Relaxed structures: LuBiAl2O6

Hydrostatic pressure was applied to LuBiAl2O6. The atoms and the lattice relaxed at each pressure.

LuBiAl2O6 (P4/mmm), at 2.5 GPa, relaxed in PBE (VASP):
{"group": "P4/mmm", "cell": {"a": 5.267, "c": 3.713}, "sites": [["Al", "2f", 0, 0.5, 0], ["Bi", "1b", 0, 0, 0.5], ["Lu", "1d", 0.5, 0.5, 0.5], ["O", "2e", 0, 0.5, 0.5], ["O", "4j", 0.2572, 0.2572, 0]]}

LuBiAl2O6 (P4/mmm), at 5 GPa, relaxed in PBE (VASP):
{"group": "P4/mmm", "cell": {"a": 5.246, "c": 3.699}, "sites": [["Al", "2f", 0, 0.5, 0], ["Bi", "1b", 0, 0, 0.5], ["Lu", "1d", 0.5, 0.5, 0.5], ["O", "2e", 0, 0.5, 0.5], ["O", "4j", 0.2572, 0.2572, 0]]}

LuBiAl2O6 (P4/mmm), at 7.5 GPa, relaxed in PBE (VASP):
{"group": "P4/mmm", "cell": {"a": 5.227, "c": 3.685}, "sites": [["Al", "2f", 0, 0.5, 0], ["Bi", "1b", 0, 0, 0.5], ["Lu", "1d", 0.5, 0.5, 0.5], ["O", "2e", 0, 0.5, 0.5], ["O", "4j", 0.2573, 0.2573, 0]]}

LuBiAl2O6 (P4/mmm), at 10 GPa, relaxed in PBE (VASP):
{"group": "P4/mmm", "cell": {"a": 5.208, "c": 3.672}, "sites": [["Al", "2f", 0, 0.5, 0], ["Bi", "1b", 0, 0, 0.5], ["Lu", "1d", 0.5, 0.5, 0.5], ["O", "2e", 0, 0.5, 0.5], ["O", "4j", 0.2573, 0.2573, 0]]}
